Relaxed structures: ScSb

The outermost plane of Sc on both faces of a (001) film of ScSb was replaced by Al, Y or Lu. The film has 8 atoms in its cell. They relaxed, at the in-plane lattice that an earlier step gave it.

A (001) film of ScSb, about 12 Å thick, relaxed in PBE (VASP):
8
Lattice="4.1564 0 0 0 4.1564 0 0 0 21.8269" pbc="T T F"
Sb 0 0 6.338
Sc 2.078 2.078 6.658
Sc 0 0 9.353
Sb 2.078 2.078 9.517
Sb 0 0 12.31
Sc 2.078 2.078 12.474
Sc 0 0 15.169
Sb 2.078 2.078 15.489

A (001) film of ScSb, about 12 Å thick, with Al for the outermost Sc, relaxed in PBE (VASP):
8
Lattice="4.1564 0 0 0 4.1564 0 0 0 22.1226" pbc="T T F"
Sb 0 0 6.355
Al 2.078 2.078 6.936
Sc 0 0 9.349
Sb 2.078 2.078 9.711
Sb 0 0 12.411
Sc 2.078 2.078 12.774
Al 0 0 15.186
Sb 2.078 2.078 15.767

A (001) film of ScSb, about 12 Å thick, with Y for the outermost Sc, relaxed in PBE (VASP):
8
Lattice="4.1564 0 0 0 4.1564 0 0 0 22.1226" pbc="T T F"
Sb 0 0 6.347
Y 2.078 2.078 6.711
Sc 0 0 9.451
Sb 2.078 2.078 9.713
Sb 0 0 12.41
Sc 2.078 2.078 12.671
Y 0 0 15.411
Sb 2.078 2.078 15.775

A (001) film of ScSb, about 12 Å thick, with Lu for the outermost Sc, relaxed in PBE (VASP):
8
Lattice="4.1564 0 0 0 4.1564 0 0 0 22.1226" pbc="T T F"
Sb 0 0 6.384
Lu 2.078 2.078 6.752
Sc 0 0 9.463
Sb 2.078 2.078 9.699
Sb 0 0 12.423
Sc 2.078 2.078 12.66
Lu 0 0 15.371
Sb 2.078 2.078 15.738
